Relaxed structures: Ga3AlP3As

In Ga3AlP3As, every Ga atom was replaced by B or In. Each began in the structure of Ga3AlP3As, and the atoms and the lattice relaxed within its symmetry.

Ga3AlP3As (Amm2), relaxed in HSE06 (our DFT code):
{"group": "Amm2", "cell": {"a": 3.904, "b": 7.809, "c": 11.041}, "sites": [["Al", "2a", 0, 0, 0.5048], ["As", "2b", 0.5, 0, 0.3753], ["Ga", "2a", 0, 0, 0.9995], ["Ga", "4e", 0.5, 0.2456, 0.7479], ["P", "2b", 0.5, 0, 0.8748], ["P", "4d", 0, 0.2498, 0.1249]]}

Ga3AlP3As (Amm2), relaxed in LDA (VASP):
{"group": "Amm2", "cell": {"a": 3.86, "b": 7.724, "c": 10.921}, "sites": [["Al", "2a", 0, 0, 0.5049], ["As", "2b", 0.5, 0, 0.3746], ["Ga", "2a", 0, 0, 0.9995], ["Ga", "4e", 0.5, 0.2455, 0.7478], ["P", "2b", 0.5, 0, 0.8748], ["P", "4d", 0, 0.2488, 0.1252]]}

Ga3AlP3As (Amm2), relaxed in r2SCAN+SOC (our DFT code):
{"group": "Amm2", "cell": {"a": 3.896, "b": 7.794, "c": 11.02}, "sites": [["Al", "2a", 0, 0, 0.5046], ["As", "2b", 0.5, 0, 0.3752], ["Ga", "2a", 0, 0, 0.9996], ["Ga", "4e", 0.5, 0.2458, 0.7479], ["P", "2b", 0.5, 0, 0.8748], ["P", "4d", 0, 0.2496, 0.125]]}

Ga3AlP3As (Amm2), relaxed in MS0 (VASP):
{"group": "Amm2", "cell": {"a": 3.916, "b": 7.807, "c": 11.032}, "sites": [["Al", "2a", 0, 0, 0.5039], ["As", "2b", 0.5, 0, 0.3743], ["Ga", "2a", 0, 0, 0.0008], ["Ga", "4e", 0.5, 0.2442, 0.7471], ["P", "2b", 0.5, 0, 0.876], ["P", "4d", 0, 0.249, 0.6253]]}

B3AlP3As (Amm2), relaxed in PBEsol (our DFT code):
{"group": "Amm2", "cell": {"a": 3.361, "b": 6.91, "c": 9.782}, "sites": [["Al", "2a", 0, 0, 0.5102], ["As", "2b", 0.5, 0, 0.3538], ["B", "2a", 0, 0, 0.0014], ["B", "4e", 0.5, 0.2477, 0.7465], ["P", "2b", 0.5, 0, 0.8745], ["P", "4d", 0, 0.2289, 0.1336]]}

B3AlP3As (Amm2), relaxed in LDA (VASP):
{"group": "Amm2", "cell": {"a": 3.346, "b": 6.879, "c": 9.737}, "sites": [["Al", "2a", 0, 0, 0.5103], ["As", "2b", 0.5, 0, 0.3539], ["B", "2a", 0, 0, 0.0015], ["B", "4e", 0.5, 0.2475, 0.7463], ["P", "2b", 0.5, 0, 0.8745], ["P", "4d", 0, 0.2288, 0.1336]]}

B3AlP3As (Amm2), relaxed in r2SCAN+SOC (our DFT code):
{"group": "Amm2", "cell": {"a": 3.391, "b": 6.928, "c": 9.814}, "sites": [["Al", "2a", 0, 0, 0.5083], ["As", "2b", 0.5, 0, 0.355], ["B", "2a", 0, 0, 0.0019], ["B", "4e", 0.5, 0.2487, 0.7466], ["P", "2b", 0.5, 0, 0.8749], ["P", "4d", 0, 0.2307, 0.1334]]}

B3AlP3As (Amm2), relaxed in MS0 (VASP):
{"group": "Amm2", "cell": {"a": 3.385, "b": 6.926, "c": 9.797}, "sites": [["Al", "2a", 0, 0, 0.5077], ["As", "2b", 0.5, 0, 0.3541], ["B", "2a", 0, 0, 0.0028], ["B", "4e", 0.5, 0.2476, 0.7464], ["P", "2b", 0.5, 0, 0.8755], ["P", "4d", 0, 0.2315, 0.1335]]}

In3AlP3As (Amm2), relaxed in HSE06 (our DFT code):
{"group": "Amm2", "cell": {"a": 4.137, "b": 8.251, "c": 11.689}, "sites": [["Al", "2a", 0, 0, 0.5045], ["As", "2b", 0.5, 0, 0.3854], ["In", "2a", 0, 0, 0], ["In", "4e", 0.5, 0.2467, 0.7478], ["P", "2b", 0.5, 0, 0.8754], ["P", "4d", 0, 0.2397, 0.6196]]}

In3AlP3As (Amm2), relaxed in r2SCAN+SOC (our DFT code):
{"group": "Amm2", "cell": {"a": 4.138, "b": 8.254, "c": 11.692}, "sites": [["Al", "2a", 0, 0, 0.5043], ["As", "2b", 0.5, 0, 0.3856], ["In", "2a", 0, 0, 0.0001], ["In", "4e", 0.5, 0.247, 0.7478], ["P", "2b", 0.5, 0, 0.8754], ["P", "4d", 0, 0.2394, 0.6195]]}

In3AlP3As (Amm2), relaxed in MS0 (VASP):
{"group": "Amm2", "cell": {"a": 4.156, "b": 8.259, "c": 11.709}, "sites": [["Al", "2a", 0, 0, 0.506], ["As", "2b", 0.5, 0, 0.3871], ["In", "2a", 0, 0, 0.9981], ["In", "4e", 0.5, 0.249, 0.7477], ["P", "2b", 0.5, 0, 0.874], ["P", "4d", 0, 0.2406, 0.6197]]}

In3AlP3As (Amm2), relaxed in LDA (SIESTA):
{"group": "Amm2", "cell": {"a": 4.109, "b": 8.195, "c": 11.599}, "sites": [["Al", "2a", 0, 0, 0.5041], ["As", "2b", 0.5, 0, 0.3854], ["In", "2a", 0, 0, 0.0002], ["In", "4e", 0.5, 0.2472, 0.7478], ["P", "2b", 0.5, 0, 0.8753], ["P", "4d", 0, 0.2398, 0.6197]]}

In3AlP3As (Amm2), held on the lattice of Ga3AlP3As, relaxed in HSE06 (our DFT code):
{"group": "Amm2", "cell": {"a": 3.904, "b": 7.809, "c": 11.038}, "sites": [["Al", "2a", 0, 0, 0.5036], ["As", "2b", 0.5, 0, 0.3864], ["In", "2a", 0, 0, 0.0012], ["In", "4e", 0.5, 0.2486, 0.7477], ["P", "2b", 0.5, 0, 0.8752], ["P", "4d", 0, 0.239, 0.6191]]}

In3AlP3As (Amm2), held on the lattice of Ga3AlP3As, relaxed in PBEsol (our DFT code):
{"group": "Amm2", "cell": {"a": 3.889, "b": 7.781, "c": 10.994}, "sites": [["Al", "2a", 0, 0, 0.5033], ["As", "2b", 0.5, 0, 0.3863], ["In", "2a", 0, 0, 0.0015], ["In", "4e", 0.5, 0.2485, 0.7477], ["P", "2b", 0.5, 0, 0.8753], ["P", "4d", 0, 0.239, 0.6191]]}

In3AlP3As (Amm2), held on the lattice of Ga3AlP3As, relaxed in r2SCAN (our DFT code):
{"group": "Amm2", "cell": {"a": 3.897, "b": 7.795, "c": 11.017}, "sites": [["Al", "2a", 0, 0, 0.5032], ["As", "2b", 0.5, 0, 0.3866], ["In", "2a", 0, 0, 0.0015], ["In", "4e", 0.5, 0.2488, 0.7478], ["P", "2b", 0.5, 0, 0.8752], ["P", "4d", 0, 0.2386, 0.619]]}

In3AlP3As (Amm2), held on the lattice of Ga3AlP3As, relaxed in r2SCAN+SOC (our DFT code):
{"group": "Amm2", "cell": {"a": 3.897, "b": 7.795, "c": 11.017}, "sites": [["Al", "2a", 0, 0, 0.5033], ["As", "2b", 0.5, 0, 0.3866], ["In", "2a", 0, 0, 0.0014], ["In", "4e", 0.5, 0.2488, 0.7478], ["P", "2b", 0.5, 0, 0.8752], ["P", "4d", 0, 0.2387, 0.619]]}

In3AlP3As (Amm2), held on the lattice of Ga3AlP3As, relaxed in MS0 (VASP):
{"group": "Amm2", "cell": {"a": 3.917, "b": 7.807, "c": 11.029}, "sites": [["Al", "2a", 0, 0, 0.5018], ["As", "2b", 0.5, 0, 0.3848], ["In", "2a", 0, 0, 0.0029], ["In", "4e", 0.5, 0.2473, 0.7477], ["P", "2b", 0.5, 0, 0.8769], ["P", "4d", 0, 0.2369, 0.619]]}

In3AlP3As (Amm2), held on the lattice of Ga3AlP3As, relaxed in LDA (SIESTA):
{"group": "Amm2", "cell": {"a": 3.876, "b": 7.754, "c": 10.956}, "sites": [["Al", "2a", 0, 0, 0.5035], ["As", "2b", 0.5, 0, 0.3866], ["In", "2a", 0, 0, 0.0014], ["In", "4e", 0.5, 0.2487, 0.7476], ["P", "2b", 0.5, 0, 0.8751], ["P", "4d", 0, 0.2391, 0.6191]]}
